Relaxed structures: Bi2Se3

In Bi2Se3, one Bi atom in 12 was replaced by Ti, Sn or Sb. All runs used one cell of 30 atoms, in which the atoms and the lattice relaxed.

Bi2Se3 (R-3c), relaxed in r2SCAN:
{"group": "R-3c", "cell": {"a": 7.43, "c": 19.746}, "sites": [["Bi", "12c", 0, 0, 0.1521], ["Se", "18e", 0, 0.2967, 0.25]]}

Bi2Se3 (R-3c), relaxed in r2SCAN+rVV10:
{"group": "R-3c", "cell": {"a": 7.381, "c": 19.663}, "sites": [["Bi", "12c", 0, 0, 0.1513], ["Se", "18e", 0, 0.2984, 0.25]]}

Bi2Se3 (R-3c), relaxed in r2SCAN0:
{"group": "R-3c", "cell": {"a": 7.422, "c": 19.493}, "sites": [["Bi", "12c", 0, 0, 0.1531], ["Se", "18e", 0, 0.2941, 0.25]]}

Ti substituting for Bi in Bi2Se3 (R-3c), 1 in 12, spin-polarized, relaxed in r2SCAN:
30
Lattice="-3.6644 6.3469 0 7.3288 0 0 0 0 -19.6279" pbc="T T T"
Bi 0 4.231 -19.471
Se 2.556 0.193 -17.99
Se 5.884 2.117 -17.99
Se 2.554 4.037 -17.99
Bi 0 0 -16.615
Bi 3.664 2.116 -16.088
Se 5.133 0.022 -14.624
Se 1.117 1.891 -14.624
Se 4.743 4.434 -14.624
Bi 0 4.231 -13.289
Bi 0 0 -12.715
Se -1.088 2.364 -11.292
Se 2.162 4.223 -11.292
Se -1.074 6.107 -11.292
Bi 3.664 2.116 -10.059
Bi 0 4.231 -9.27
Se 5.036 0.253 -8.086
Se 1.365 1.859 -8.086
Se 4.592 4.235 -8.086
Ti 0 0 -6.818
Bi 3.664 2.116 -6.293
Se -0.971 1.832 -5.119
Se 2.564 4.59 -5.119
Se -1.592 6.272 -5.119
Bi 0 4.231 -3.773
Bi 0 0 -3.076
Se 1.163 2.371 -1.767
Se -2.193 4.154 -1.767
Se 1.03 6.169 -1.767
Bi 3.664 2.116 -0.322

Ti substituting for Bi in Bi2Se3 (R-3c), 1 in 12, spin-polarized, relaxed in PBEsol:
30
Lattice="-3.637 6.2995 0 7.2741 0 0 0 0 -19.4366" pbc="T T T"
Bi 0 4.2 -19.26
Se 2.547 0.187 -17.814
Se 5.839 2.112 -17.814
Se 2.525 4 -17.814
Bi 0 0 -16.454
Bi 3.637 2.1 -15.906
Se 5.112 0.041 -14.461
Se 1.117 1.852 -14.461
Se 4.683 4.406 -14.461
Bi 0 4.2 -13.198
Bi 0 0 -12.522
Se -1.088 2.372 -11.175
Se 2.127 4.172 -11.175
Se -1.039 6.055 -11.175
Bi 3.637 2.1 -9.939
Bi 0 4.2 -9.167
Se 5.044 0.248 -8.013
Se 1.33 1.808 -8.013
Se 4.537 4.244 -8.013
Ti 0 0 -6.774
Bi 3.637 2.1 -6.224
Se -0.96 1.798 -5.104
Se 2.56 4.569 -5.104
Se -1.599 6.232 -5.104
Bi 0 4.2 -3.749
Bi 0 0 -3.021
Se 1.149 2.357 -1.771
Se -2.17 4.126 -1.771
Se 1.022 6.116 -1.771
Bi 3.637 2.1 -0.318

Ti substituting for Bi in Bi2Se3 (R-3c), 1 in 12, spin-polarized, relaxed in r2SCAN+rVV10:
30
Lattice="-3.6447 6.3128 0 7.2895 0 0 0 0 -19.5169" pbc="T T T"
Bi 0 4.209 -19.351
Se 2.54 0.176 -17.89
Se 5.867 2.112 -17.89
Se 2.527 4.025 -17.89
Bi 0 0 -16.52
Bi 3.645 2.104 -15.979
Se 5.097 0.037 -14.535
Se 1.128 1.88 -14.535
Se 4.709 4.396 -14.535
Bi 0 4.209 -13.231
Bi 0 0 -12.607
Se -1.076 2.346 -11.227
Se 2.151 4.208 -11.227
Se -1.075 6.072 -11.227
Bi 3.645 2.104 -10.013
Bi 0 4.209 -9.184
Se 5.015 0.247 -8.051
Se 1.351 1.846 -8.051
Se 4.568 4.22 -8.051
Ti 0 0 -6.788
Bi 3.645 2.104 -6.244
Se -0.972 1.823 -5.097
Se 2.551 4.56 -5.097
Se -1.58 6.243 -5.097
Bi 0 4.209 -3.771
Bi 0 0 -3.031
Se 1.169 2.353 -1.771
Se -2.191 4.124 -1.771
Se 1.022 6.148 -1.771
Bi 3.645 2.104 -0.319

Sn substituting for Bi in Bi2Se3 (R-3c), 1 in 12, spin-polarized, relaxed in r2SCAN:
30
Lattice="-3.693 6.3964 0 7.386 0 0 0 0 -19.7902" pbc="T T T"
Bi 0 4.264 -19.535
Se 2.595 0.216 -18.131
Se 5.902 2.14 -18.131
Se 2.582 4.041 -18.131
Bi 0 0 -16.775
Bi 3.693 2.132 -16.206
Se 5.187 0.009 -14.815
Se 1.108 1.9 -14.815
Se 4.785 4.487 -14.815
Bi 0 4.264 -13.465
Bi 0 0 -12.889
Se -1.099 2.371 -11.51
Se 2.189 4.259 -11.51
Se -1.09 6.163 -11.51
Bi 3.693 2.132 -10.149
Bi 0 4.264 -9.562
Se 4.884 0.243 -8.223
Se 1.462 2.045 -8.223
Se 4.733 4.108 -8.223
Sn 0 0 -6.879
Bi 3.693 2.132 -6.313
Se -1.033 1.915 -5.02
Se 2.552 4.544 -5.02
Se -1.518 6.334 -5.02
Bi 0 4.264 -3.619
Bi 0 0 -3.06
Se 1.118 2.353 -1.67
Se -2.214 4.251 -1.67
Se 1.096 6.188 -1.67
Bi 3.693 2.132 -0.295

Sn substituting for Bi in Bi2Se3 (R-3c), 1 in 12, spin-polarized, relaxed in PBEsol:
30
Lattice="-3.6702 6.357 0 7.3404 0 0 0 0 -19.5847" pbc="T T T"
Bi 0 4.238 -19.311
Se 2.589 0.22 -17.943
Se 5.855 2.132 -17.943
Se 2.567 4.005 -17.943
Bi 0 0 -16.616
Bi 3.67 2.119 -16.01
Se 5.165 0.013 -14.662
Se 1.099 1.877 -14.662
Se 4.746 4.466 -14.662
Bi 0 4.238 -13.346
Bi 0 0 -12.724
Se -1.082 2.364 -11.39
Se 2.164 4.238 -11.39
Se -1.082 6.112 -11.39
Bi 3.67 2.119 -10.062
Bi 0 4.238 -9.434
Se 4.848 0.25 -8.14
Se 1.462 2.034 -8.14
Se 4.7 4.074 -8.14
Sn 0 0 -6.827
Bi 3.67 2.119 -6.222
Se -1.022 1.893 -4.977
Se 2.542 4.525 -4.977
Se -1.52 6.295 -4.977
Bi 0 4.238 -3.595
Bi 0 0 -3.007
Se 1.105 2.345 -1.658
Se -2.192 4.228 -1.658
Se 1.087 6.141 -1.658
Bi 3.67 2.119 -0.304

Sn substituting for Bi in Bi2Se3 (R-3c), 1 in 12, spin-polarized, relaxed in r2SCAN+rVV10:
30
Lattice="-3.6687 6.3543 0 7.3373 0 0 0 0 -19.7123" pbc="T T T"
Bi 0 4.236 -19.442
Se 2.576 0.201 -18.059
Se 5.875 2.131 -18.059
Se 2.554 4.023 -18.059
Bi 0 0 -16.719
Bi 3.669 2.118 -16.121
Se 5.142 0.013 -14.755
Se 1.109 1.894 -14.755
Se 4.755 4.447 -14.755
Bi 0 4.236 -13.425
Bi 0 0 -12.813
Se -1.096 2.347 -11.465
Se 2.184 4.232 -11.465
Se -1.088 6.13 -11.465
Bi 3.669 2.118 -10.125
Bi 0 4.236 -9.497
Se 4.865 0.232 -8.198
Se 1.437 2.025 -8.198
Se 4.703 4.097 -8.198
Sn 0 0 -6.86
Bi 3.669 2.118 -6.279
Se -1.032 1.912 -5.007
Se 2.529 4.504 -5.007
Se -1.496 6.292 -5.007
Bi 0 4.236 -3.616
Bi 0 0 -3.032
Se 1.116 2.325 -1.667
Se -2.213 4.225 -1.667
Se 1.097 6.158 -1.667
Bi 3.669 2.118 -0.302

Sb substituting for Bi in Bi2Se3 (R-3c), 1 in 12, relaxed in r2SCAN:
30
Lattice="-3.7112 6.428 0 7.4225 0 0 0 0 -19.7198" pbc="T T T"
Bi 0 4.285 -19.436
Se 2.612 0.223 -18.084
Se 5.923 2.15 -18.084
Se 2.599 4.054 -18.084
Bi 0 0 -16.693
Bi 3.711 2.143 -16.133
Se 5.216 0.019 -14.78
Se 1.119 1.901 -14.78
Se 4.798 4.508 -14.78
Bi 0 4.285 -13.403
Bi 0 0 -12.832
Se -1.077 2.379 -11.484
Se 2.19 4.306 -11.484
Se -1.113 6.172 -11.484
Bi 3.711 2.143 -10.15
Bi 0 4.285 -9.508
Se 4.872 0.256 -8.236
Se 1.497 2.081 -8.236
Se 4.765 4.091 -8.236
Sb 0 0 -6.736
Bi 3.711 2.143 -6.376
Se -1.076 1.885 -4.971
Se 2.617 4.554 -4.971
Se -1.541 6.417 -4.971
Bi 0 4.285 -3.583
Bi 0 0 -2.987
Se 1.116 2.386 -1.676
Se -2.202 4.268 -1.676
Se 1.087 6.201 -1.676
Bi 3.711 2.143 -0.269

Sb substituting for Bi in Bi2Se3 (R-3c), 1 in 12, relaxed in PBEsol:
30
Lattice="-3.6834 6.3798 0 7.3668 0 0 0 0 -19.5227" pbc="T T T"
Bi 0 4.253 -19.232
Se 2.593 0.229 -17.896
Se 5.872 2.131 -17.896
Se 2.585 4.02 -17.896
Bi 0 0 -16.551
Bi 3.683 2.127 -15.96
Se 5.185 0.018 -14.619
Se 1.107 1.88 -14.619
Se 4.758 4.482 -14.619
Bi 0 4.253 -13.301
Bi 0 0 -12.68
Se -1.07 2.374 -11.357
Se 2.162 4.266 -11.357
Se -1.092 6.119 -11.357
Bi 3.683 2.127 -10.074
Bi 0 4.253 -9.388
Se 4.858 0.265 -8.153
Se 1.484 2.04 -8.153
Se 4.708 4.075 -8.153
Sb 0 0 -6.735
Bi 3.683 2.127 -6.27
Se -1.063 1.878 -4.928
Se 2.588 4.52 -4.928
Se -1.525 6.361 -4.928
Bi 0 4.253 -3.578
Bi 0 0 -2.959
Se 1.104 2.369 -1.654
Se -2.183 4.239 -1.654
Se 1.079 6.151 -1.654
Bi 3.683 2.127 -0.296

Sb substituting for Bi in Bi2Se3 (R-3c), 1 in 12, relaxed in r2SCAN+rVV10:
30
Lattice="-3.6833 6.3797 0 7.3667 0 0 0 0 -19.6484" pbc="T T T"
Bi 0 4.253 -19.358
Se 2.582 0.21 -18.014
Se 5.894 2.131 -18.014
Se 2.574 4.039 -18.014
Bi 0 0 -16.651
Bi 3.683 2.127 -16.066
Se 5.164 0.018 -14.717
Se 1.118 1.899 -14.717
Se 4.769 4.463 -14.717
Bi 0 4.253 -13.377
Bi 0 0 -12.768
Se -1.08 2.355 -11.434
Se 2.184 4.267 -11.434
Se -1.104 6.138 -11.434
Bi 3.683 2.127 -10.133
Bi 0 4.253 -9.454
Se 4.859 0.246 -8.203
Se 1.467 2.048 -8.203
Se 4.724 4.085 -8.203
Sb 0 0 -6.761
Bi 3.683 2.127 -6.32
Se -1.071 1.893 -4.959
Se 2.579 4.506 -4.959
Se -1.508 6.36 -4.959
Bi 0 4.253 -3.595
Bi 0 0 -2.976
Se 1.117 2.353 -1.667
Se -2.204 4.236 -1.667
Se 1.087 6.17 -1.667
Bi 3.683 2.127 -0.29

Sb substituting for Bi in Bi2Se3 (R-3c), 1 in 12, relaxed in HSE06:
30
Lattice="-3.7314 6.463 0 7.4629 0 0 0 0 -19.532" pbc="T T T"
Bi 0 4.309 -19.258
Se 2.65 0.249 -17.921
Se 5.922 2.171 -17.921
Se 2.622 4.043 -17.921
Bi 0 0 -16.498
Bi 3.731 2.154 -15.992
Se 5.276 0.028 -14.654
Se 1.118 1.88 -14.654
Se 4.801 4.555 -14.654
Bi 0 4.309 -13.238
Bi 0 0 -12.728
Se -1.053 2.408 -11.387
Se 2.172 4.347 -11.387
Se -1.119 6.171 -11.387
Bi 3.731 2.154 -10.026
Bi 0 4.309 -9.443
Se 4.86 0.279 -8.177
Se 1.543 2.115 -8.177
Se 4.792 4.069 -8.177
Sb 0 0 -6.602
Bi 3.731 2.154 -6.356
Se 2.144 0.01 -4.916
Se 6.382 1.852 -4.916
Se 2.668 4.601 -4.916
Bi 0 4.309 -3.501
Bi 0 0 -2.958
Se 1.097 2.426 -1.663
Se -2.179 4.3 -1.663
Se 1.082 6.2 -1.663
Bi 3.731 2.154 -0.226
